Relaxed structures: BaPbZr2O6

In BaPbZr2O6, every Pb atom was replaced by Ge, Sr or Sn. Each began in the structure of BaPbZr2O6, and the atoms and the lattice relaxed within its symmetry.

BaPbZr2O6 (Pmm2), relaxed in PBEsol (our DFT code):
{"group": "Pmm2", "cell": {"a": 4.163, "b": 8.32, "c": 4.201}, "sites": [["Ba", "1b", 0, 0.5, 0.9464], ["O", "1c", 0.5, 0, 0.5194], ["O", "1d", 0.5, 0.5, 0.4728], ["O", "2g", 0, 0.244, 0.4953], ["O", "2h", 0.5, 0.2615, 0.9699], ["Pb", "1a", 0, 0, 0.8549], ["Zr", "2h", 0.5, 0.25, 0.4479]]}

BaPbZr2O6 (Pmm2), relaxed in AM05 (VASP):
{"group": "Pmm2", "cell": {"a": 4.166, "b": 8.328, "c": 4.212}, "sites": [["Ba", "1b", 0, 0.5, 0.9453], ["O", "1c", 0.5, 0, 0.5212], ["O", "1d", 0.5, 0.5, 0.4737], ["O", "2g", 0, 0.2425, 0.4968], ["O", "2h", 0.5, 0.2616, 0.9712], ["Pb", "1a", 0, 0, 0.8485], ["Zr", "2h", 0.5, 0.2499, 0.4474]]}

BaGeZr2O6 (Pmm2), unstable to distortion according to a learned potential, relaxed in PBEsol (our DFT code):
{"group": "Pmm2", "cell": {"a": 4.137, "b": 8.266, "c": 4.181}, "sites": [["Ba", "1b", 0, 0.5, 0.9479], ["Ge", "1a", 0, 0, 0.7697], ["O", "1c", 0.5, 0, 0.5585], ["O", "1d", 0.5, 0.5, 0.4791], ["O", "2g", 0, 0.2165, 0.5076], ["O", "2h", 0.5, 0.2753, 0.977], ["Zr", "2h", 0.5, 0.247, 0.4475]]}

BaGeZr2O6 (Pmm2), unstable to distortion according to a learned potential, relaxed in AM05 (VASP):
{"group": "Pmm2", "cell": {"a": 4.144, "b": 8.282, "c": 4.195}, "sites": [["Ba", "1b", 0, 0.5, 0.9481], ["Ge", "1a", 0, 0, 0.7678], ["O", "1c", 0.5, 0, 0.5563], ["O", "1d", 0.5, 0.5, 0.4803], ["O", "2g", 0, 0.2174, 0.507], ["O", "2h", 0.5, 0.2751, 0.9787], ["Zr", "2h", 0.5, 0.2474, 0.4478]]}

BaSrZr2O6 (Pmm2), unstable to distortion according to a learned potential, relaxed in AM05 (VASP):
{"group": "Pmm2", "cell": {"a": 4.16, "b": 8.315, "c": 4.179}, "sites": [["Ba", "1b", 0, 0.5, 0.951], ["O", "1c", 0.5, 0, 0.4902], ["O", "1d", 0.5, 0.5, 0.4707], ["O", "2g", 0, 0.2441, 0.4776], ["O", "2h", 0.5, 0.2457, 0.9656], ["Sr", "1a", 0, 0, 0.912], ["Zr", "2h", 0.5, 0.2474, 0.4546]]}

BaSnZr2O6 (Pmm2), relaxed in PBEsol (our DFT code):
{"group": "Pmm2", "cell": {"a": 4.147, "b": 8.307, "c": 4.212}, "sites": [["Ba", "1b", 0, 0.5, 0.9422], ["O", "1c", 0.5, 0, 0.5406], ["O", "1d", 0.5, 0.5, 0.4738], ["O", "2g", 0, 0.234, 0.5071], ["O", "2h", 0.5, 0.2698, 0.9726], ["Sn", "1a", 0, 0, 0.8184], ["Zr", "2h", 0.5, 0.2498, 0.4426]]}

BaSnZr2O6 (Pmm2), relaxed in AM05 (VASP):
{"group": "Pmm2", "cell": {"a": 4.151, "b": 8.317, "c": 4.225}, "sites": [["Ba", "1b", 0, 0.5, 0.9416], ["O", "1c", 0.5, 0, 0.5408], ["O", "1d", 0.5, 0.5, 0.4749], ["O", "2g", 0, 0.2332, 0.5072], ["O", "2h", 0.5, 0.2699, 0.9741], ["Sn", "1a", 0, 0, 0.815], ["Zr", "2h", 0.5, 0.2498, 0.4424]]}
